Relaxed structures: Pb3Ti2SnO9

One point defect at a time was put into Pb3Ti2SnO9: O vacancy (site 3 of 6); Ti vacancy; Pb-on-Ti antisite. The perfect cell has 30 atoms. Its lattice was held, and the atoms relaxed.

Pb3Ti2SnO9 (Pmm2), relaxed in r2SCAN:
{"group": "Pmm2", "cell": {"a": 3.967, "b": 11.826, "c": 4.193}, "sites": [["O", "1b", 0, 0.5, 0.492], ["O", "1c", 0.5, 0, 0.4924], ["O", "1d", 0.5, 0.5, 0.0354], ["O", "2g", 0, 0.1636, 0.4959], ["O", "2h", 0.5, 0.1642, 0.9979], ["O", "2h", 0.5, 0.3263, 0.4952], ["Pb", "1a", 0, 0, 0.1254], ["Pb", "2g", 0, 0.3279, 0.117], ["Sn", "1d", 0.5, 0.5, 0.5558], ["Ti", "2h", 0.5, 0.1637, 0.5788]]}

A neutral O vacancy (site 3 of 6) in Pb3Ti2SnO9 (Pmm2), 30-atom cell, relaxed in r2SCAN:
29
Lattice="-3.9666 0 -4.1932 3.9666 0 -4.1932 0 -11.8261 0" pbc="T T T"
Pb -0.12 -4.049 -8.078
Pb -0.273 -0.216 -8.073
Pb -0.039 -8.171 -7.915
O -0.019 -9.818 -6.253
O -1.983 -3.807 -6.289
Ti 1.983 -1.967 -6.276
O -1.983 -11.799 -6.202
O 1.983 -11.794 -6.199
O -0.007 -5.728 -6.247
O -0.015 -1.879 -6.223
Sn 1.983 -5.921 -6.115
O 1.983 -3.795 -6.068
Ti 1.983 -9.961 -6.033
Sn -1.983 -5.925 -6.049
Ti -1.983 -9.934 -5.896
Ti -1.983 -1.978 -5.9
O 1.983 -9.889 -4.201
O -1.983 -9.809 -4.124
O -1.983 -1.908 -4.069
O -1.983 -5.661 -4.033
O 1.983 -5.733 -4.05
Pb 0.12 -4.049 -3.885
Pb 0.273 -0.216 -3.88
Pb 0.039 -8.171 -3.721
O 0.019 -9.818 -2.06
O -1.983 -7.921 -2.138
O 1.983 -7.932 -2.119
O 0.007 -5.728 -2.054
O 0.015 -1.879 -2.03

A neutral O vacancy (site 3 of 6) in Pb3Ti2SnO9 (Pmm2), 30-atom cell, relaxed in PBEsol:
29
Lattice="-3.9566 0 -4.1671 3.9566 0 -4.1671 0 -11.7921 0" pbc="T T T"
Pb -0.122 -4.031 -8.079
Pb -0.051 -8.178 -7.898
O -0.017 -9.799 -6.191
O -0.005 -5.668 -6.184
O -0.012 -1.866 -6.172
O -1.978 -11.766 -6.145
O 1.978 -11.766 -6.128
Sn 1.978 -5.913 -6.089
Ti 1.978 -9.934 -6.005
Sn -1.978 -5.916 -6.025
O 1.978 -3.776 -5.993
Ti -1.978 -9.92 -5.857
Ti -1.978 -1.977 -5.882
O 1.978 -9.856 -4.148
O -1.978 -9.799 -4.069
O 1.978 -5.725 -4.019
O -1.978 -5.613 -4.009
O -1.978 -1.893 -4.033
Pb 0.122 -4.031 -3.912
Pb 0.273 -0.213 -3.88
Pb 3.684 -0.213 -3.88
Pb 0.051 -8.178 -3.731
O -1.978 -7.913 -2.115
O 1.978 -7.925 -2.098
O 1.978 -3.786 -2.086
Ti -1.978 -1.966 -2.092
O 0.017 -9.799 -2.024
O 0.005 -5.668 -2.017
O 0.012 -1.866 -2.005

A neutral Ti vacancy in Pb3Ti2SnO9 (Pmm2), 30-atom cell, relaxed in r2SCAN:
29
Lattice="-3.9666 0 -4.1932 3.9666 0 -4.1932 0 -11.8261 0" pbc="T T T"
Pb -0.01 -7.819 -8.047
Pb 0.196 -0.133 -7.855
Pb 0.256 -3.753 -7.802
O -0.159 -1.794 -6.499
O -0.069 -10.184 -6.422
O 1.983 -8.014 -6.252
O -0.002 -6.105 -6.3
Sn -1.983 -5.923 -6.143
Ti 1.983 -9.874 -6.042
Sn 1.983 -5.966 -6.035
Ti -1.983 -1.989 -6.046
Ti -1.983 -9.846 -5.937
O -1.983 -0.011 -5.261
O 1.983 -9.974 -4.315
O -1.983 -9.554 -4.213
O -1.983 -2.247 -4.241
O -1.983 -6.064 -4.117
O 1.983 -6.138 -4.041
Pb 0.01 -7.819 -3.853
O 1.983 -0.805 -3.698
Pb -0.196 -0.133 -3.662
Pb -0.256 -3.753 -3.608
O -1.983 -11.727 -2.48
O 0.159 -1.794 -2.306
O 0.069 -10.184 -2.229
O 1.983 -8.04 -2.187
O 1.983 -3.874 -2.192
O 0.002 -6.105 -2.106
O -1.983 -4.014 -2.127

A neutral Ti vacancy in Pb3Ti2SnO9 (Pmm2), 30-atom cell, relaxed in PBEsol:
29
Lattice="-3.9566 0 -4.1671 3.9566 0 -4.1671 0 -11.7921 0" pbc="T T T"
Pb -0.024 -7.822 -7.986
Pb 0.262 -3.749 -7.756
Pb 0.196 -0.118 -7.839
O -0.159 -1.787 -6.478
O -0.063 -10.141 -6.366
O -0.003 -6.098 -6.259
O 1.978 -7.994 -6.215
O 1.978 -3.974 -6.232
Sn -1.978 -5.899 -6.093
Ti 1.978 -9.848 -5.998
Sn 1.978 -5.94 -5.994
Ti -1.978 -1.979 -6.032
Ti -1.978 -9.823 -5.9
O -1.978 -0.015 -5.257
O 1.978 -9.935 -4.257
O -1.978 -9.542 -4.168
O -1.978 -2.249 -4.225
O -1.978 -6.003 -4.071
O 1.978 -6.159 -4.007
Pb 0.024 -7.822 -3.819
O 1.978 -0.81 -3.689
Pb -0.196 -0.118 -3.672
Pb -0.262 -3.749 -3.589
O -1.978 -11.692 -2.457
O 0.159 -1.787 -2.311
O 0.063 -10.141 -2.198
O 1.978 -8.016 -2.155
O 1.978 -3.858 -2.222
O 0.003 -6.098 -2.092

A neutral Pb-on-Ti antisite in Pb3Ti2SnO9 (Pmm2), 30-atom cell, relaxed in r2SCAN:
30
Lattice="-3.9666 0 -4.1932 3.9666 0 -4.1932 0 -11.8261 0" pbc="T T T"
Pb -0.056 -11.733 -7.875
Pb 0.015 -7.914 -7.925
Pb -0.12 -3.895 -7.912
O -1.983 -11.789 -6.279
O -0.003 -9.872 -6.299
O -0.006 -5.972 -6.315
O -0.098 -1.935 -6.34
O 1.983 -7.968 -6.226
O -1.983 -3.911 -6.216
Sn 1.983 -5.948 -6.066
Ti -1.983 -9.851 -5.953
Ti 1.983 -9.836 -5.953
Sn -1.983 -5.943 -6.024
Ti -1.983 -1.917 -5.95
Pb 1.983 -1.926 -6.026
O 1.983 -9.938 -4.189
O -1.983 -9.785 -4.195
O -1.983 -1.914 -4.174
O -1.983 -6.145 -4.033
O 1.983 -5.83 -4.049
O 1.983 -2.059 -3.977
Pb 0.056 -11.733 -3.682
Pb -0.015 -7.914 -3.732
Pb 0.12 -3.895 -3.718
O -1.983 -11.693 -2.252
O -1.983 -3.981 -2.26
O 1.983 -7.969 -2.178
O 0.003 -9.872 -2.106
O 0.006 -5.972 -2.122
O 0.098 -1.935 -2.147

A neutral Pb-on-Ti antisite in Pb3Ti2SnO9 (Pmm2), 30-atom cell, relaxed in PBEsol:
30
Lattice="-3.9566 0 -4.1671 3.9566 0 -4.1671 0 -11.7921 0" pbc="T T T"
Pb 0.025 -7.915 -7.889
Pb -0.122 -3.887 -7.872
Pb -0.055 -11.705 -7.839
O -0.005 -5.945 -6.299
O -0.102 -1.922 -6.301
O -1.978 -11.752 -6.221
O -0.002 -9.843 -6.244
O 1.978 -7.95 -6.15
O -1.978 -3.889 -6.154
Sn -1.978 -5.929 -5.99
Sn 1.978 -5.931 -6.025
Pb 1.978 -1.919 -5.989
Ti -1.978 -9.828 -5.92
Ti 1.978 -9.811 -5.907
Ti -1.978 -1.909 -5.91
O -1.978 -9.737 -4.152
O 1.978 -9.929 -4.138
O -1.978 -1.892 -4.134
O -1.978 -6.177 -4.006
O 1.978 -5.767 -4.018
O 1.978 -2.039 -3.936
Pb 0.055 -11.705 -3.672
Pb -0.025 -7.915 -3.722
Pb 0.122 -3.887 -3.705
O -1.978 -3.969 -2.292
O -1.978 -11.652 -2.247
O 1.978 -7.953 -2.185
O 0.002 -9.843 -2.077
O 0.005 -5.945 -2.131
O 0.102 -1.922 -2.134
